Relaxed structures: LaCu2GaGe

The amount of Al in LaCu2GaGe was varied, by putting it in place of one Ga atom in cells of 40 and 20 atoms. In each cell the atoms and the lattice relaxed.

LaCu2GaGe (P4/nmm), relaxed in PBEsol:
{"group": "P4/nmm", "origin": 2, "cell": {"a": 4.184, "c": 10.055}, "sites": [["Cu", "2a", 0.25, 0.75, 0], ["Cu", "2c", 0.25, 0.25, 0.3688], ["Ga", "2b", 0.25, 0.75, 0.5], ["Ge", "2c", 0.25, 0.25, 0.1301], ["La", "2c", 0.25, 0.25, 0.7574]]}

LaCu2GaGe (P4/nmm), relaxed in r2SCAN+SOC:
{"group": "P4/nmm", "origin": 2, "cell": {"a": 4.215, "c": 10.18}, "sites": [["Cu", "2a", 0.25, 0.75, 0], ["Cu", "2c", 0.25, 0.25, 0.369], ["Ga", "2b", 0.25, 0.75, 0.5], ["Ge", "2c", 0.25, 0.25, 0.13], ["La", "2c", 0.25, 0.25, 0.7573]]}

LaCu2GaGe (P4/nmm), relaxed in HSE06:
{"group": "P4/nmm", "origin": 2, "cell": {"a": 4.233, "c": 10.244}, "sites": [["Cu", "2a", 0.25, 0.75, 0], ["Cu", "2c", 0.25, 0.25, 0.3678], ["Ga", "2b", 0.25, 0.75, 0.5], ["Ge", "2c", 0.25, 0.25, 0.1301], ["La", "2c", 0.25, 0.25, 0.7599]]}

Al substituting for Ga in LaCu2GaGe (P4/nmm), 12.5% Al, relaxed in r2SCAN:
{"group": "I-4m2", "cell": {"a": 8.443, "c": 20.32}, "sites": [["Al", "2a", 0, 0, 0], ["Cu", "2c", 0, 0.5, 0.25], ["Cu", "2d", 0, 0.5, 0.75], ["Cu", "4e", 0, 0, 0.2502], ["Cu", "8h", 0.2499, 0.2501, 0.75], ["Cu", "8i", 0, 0.2497, 0.934], ["Cu", "8i", 0, 0.2503, 0.4353], ["Ga", "2b", 0, 0, 0.5], ["Ga", "4f", 0, 0.5, 0.5003], ["Ga", "8g", 0.2474, 0.2474, 0], ["Ge", "8i", 0, 0.2495, 0.315], ["Ge", "8i", 0, 0.25, 0.8146], ["La", "8i", 0, 0.2499, 0.6283], ["La", "8i", 0, 0.2512, 0.1295]]}

Al substituting for Ga in LaCu2GaGe (P4/nmm), 12.5% Al, relaxed in PBEsol:
{"group": "I-4m2", "cell": {"a": 8.375, "c": 20.096}, "sites": [["Al", "2a", 0, 0, 0], ["Cu", "2c", 0, 0.5, 0.25], ["Cu", "2d", 0, 0.5, 0.75], ["Cu", "4e", 0, 0, 0.2501], ["Cu", "8h", 0.2499, 0.2501, 0.75], ["Cu", "8i", 0, 0.25, 0.9339], ["Cu", "8i", 0, 0.2502, 0.4349], ["Ga", "2b", 0, 0, 0.5], ["Ga", "4f", 0, 0.5, 0.5002], ["Ga", "8g", 0.2479, 0.2479, 0], ["Ge", "8i", 0, 0.2495, 0.3151], ["Ge", "8i", 0, 0.25, 0.8147], ["La", "8i", 0, 0.25, 0.6284], ["La", "8i", 0, 0.2512, 0.1295]]}

Al substituting for Ga in LaCu2GaGe (P4/nmm), 12.5% Al, relaxed in HSE06:
{"group": "I-4m2", "cell": {"a": 8.474, "c": 20.469}, "sites": [["Al", "2a", 0, 0, 0], ["Cu", "2c", 0, 0.5, 0.25], ["Cu", "2d", 0, 0.5, 0.75], ["Cu", "4e", 0, 0, 0.2502], ["Cu", "8h", 0.2499, 0.2501, 0.75], ["Cu", "8i", 0, 0.2494, 0.9336], ["Cu", "8i", 0, 0.2502, 0.4346], ["Ga", "2b", 0, 0, 0.5], ["Ga", "4f", 0, 0.5, 0.5003], ["Ga", "8g", 0.2478, 0.2478, 0], ["Ge", "8i", 0, 0.2496, 0.3153], ["Ge", "8i", 0, 0.25, 0.8149], ["La", "8i", 0, 0.25, 0.6296], ["La", "8i", 0, 0.2511, 0.1307]]}

Al substituting for Ga in LaCu2GaGe (P4/nmm), 25% Al, relaxed in r2SCAN:
{"group": "I-42m", "cell": {"a": 5.96, "c": 20.409}, "sites": [["Al", "2a", 0, 0, 0], ["Cu", "4d", 0, 0.5, 0.25], ["Cu", "4e", 0, 0, 0.25], ["Cu", "8i", 0.2499, 0.2499, 0.9342], ["Ga", "2b", 0, 0, 0.5], ["Ga", "4c", 0, 0.5, 0], ["Ge", "8i", 0.2494, 0.2494, 0.8145], ["La", "8i", 0.2486, 0.2486, 0.629]]}

Al substituting for Ga in LaCu2GaGe (P4/nmm), 25% Al, relaxed in PBEsol:
{"group": "I-42m", "cell": {"a": 5.913, "c": 20.18}, "sites": [["Al", "2a", 0, 0, 0], ["Cu", "4d", 0, 0.5, 0.25], ["Cu", "4e", 0, 0, 0.25], ["Cu", "8i", 0.2498, 0.2498, 0.434], ["Ga", "2b", 0, 0, 0.5], ["Ga", "4c", 0, 0.5, 0], ["Ge", "8i", 0.2494, 0.2494, 0.8147], ["La", "8i", 0.2486, 0.2486, 0.6292]]}

Al substituting for Ga in LaCu2GaGe (P4/nmm), 25% Al, relaxed in r2SCAN+SOC:
{"group": "I-42m", "cell": {"a": 5.958, "c": 20.414}, "sites": [["Al", "2a", 0, 0, 0], ["Cu", "4d", 0, 0.5, 0.25], ["Cu", "4e", 0, 0, 0.25], ["Cu", "8i", 0.2499, 0.2499, 0.9342], ["Ga", "2b", 0, 0, 0.5], ["Ga", "4c", 0, 0.5, 0], ["Ge", "8i", 0.2494, 0.2494, 0.8145], ["La", "8i", 0.2486, 0.2486, 0.6289]]}

Al substituting for Ga in LaCu2GaGe (P4/nmm), 25% Al, relaxed in HSE06:
{"group": "I-42m", "cell": {"a": 5.98, "c": 20.56}, "sites": [["Al", "2a", 0, 0, 0], ["Cu", "4d", 0, 0.5, 0.25], ["Cu", "4e", 0, 0, 0.2499], ["Cu", "8i", 0.2496, 0.2496, 0.9337], ["Ga", "2b", 0, 0, 0.5], ["Ga", "4c", 0, 0.5, 0], ["Ge", "8i", 0.2494, 0.2494, 0.8148], ["La", "8i", 0.2485, 0.2485, 0.6301]]}
